Crystal record: Zn3CdGe2Si2O12 (P1)

This crystal was derived from Zn2SnSiO6 (P21/c; itself made from MgSiO3 by substitution) by replacing Sn by Ge, then replacing 25% of the Zn by Cd in an ordered pattern.

Structure relaxed by r2SCAN in the program VASP. Also run on that structure: the hybrid HSE06 (VASP). Relaxed separately: PBEsol (GPAW).

Computing times, on virtual CPUs of a shared Intel Xeon server
Method | k-points | One run
r2SCAN (VASP) | 5×4×3 | not given
r2SCAN (GPAW) | 5×4×3 | 10 min on 8 CPUs
PBEsol (GPAW) | 5×4×3 | 4.7 min on 8 CPUs
mBJ (VASP) | 5×4×3 | not given
HSE06 (VASP) | 3×2×2 | not given
One run is the wall time to compute the 20-atom cell from scratch, at fixed geometry with those k-points, plus any analysis of its bands, orbitals and charges, which differs between methods.

Band gap (eV): r2SCAN gives 3.25, HSE06 gives 4.43, PBEsol gives 2.43
Formation energy (eV/atom): r2SCAN gives −1.948, PBEsol gives −1.793
Volume per atom (Å³): r2SCAN gives 9.06, PBEsol gives 9.11
Harmonic-mean electron mass (m_e): r2SCAN gives 0.279, PBEsol gives 0.256

In r2SCAN the gap is direct; the valence edge is mainly O p.

At 0 K, the machine-learned potential MACE-MPA-0 finds no imaginary vibration in a supercell of 80 atoms. Its r2SCAN energy of mixing from Zn2GeSiO6 and Cd2GeSiO6 in the P21/c structure is +17 meV/atom.

The crystal is triclinic (P1). Its primitive cell in POSCAR format:
Zn3CdGe2Si2O12
1.0
-4.9753 -0.0289 0.0039
-0.0293 -5.0447 -0.0018
4.97 0.0315 7.2193
O Si Cd Zn Ge
12 2 1 3 2
Direct
0.8729 0.2069 0.0608
0.262 0.3042 0.9662
0.1278 0.7034 0.446
0.7502 0.811 0.5535
0.1272 0.7983 0.9458
0.7524 0.6891 0.0517
0.8463 0.2883 0.5385
0.235 0.193 0.4404
0.6829 0.445 0.7581
0.6517 0.0323 0.2567
0.3472 0.9815 0.742
0.347 0.5514 0.2435
0.9925 0.0013 0.4949
0.0065 0.4979 0.0039
0.2425 0.5361 0.7497
0.2476 0.9677 0.2494
0.7532 0.0319 0.7499
0.7552 0.4619 0.2491
0.4964 0.4987 0.4964
0.5037 0 0.0036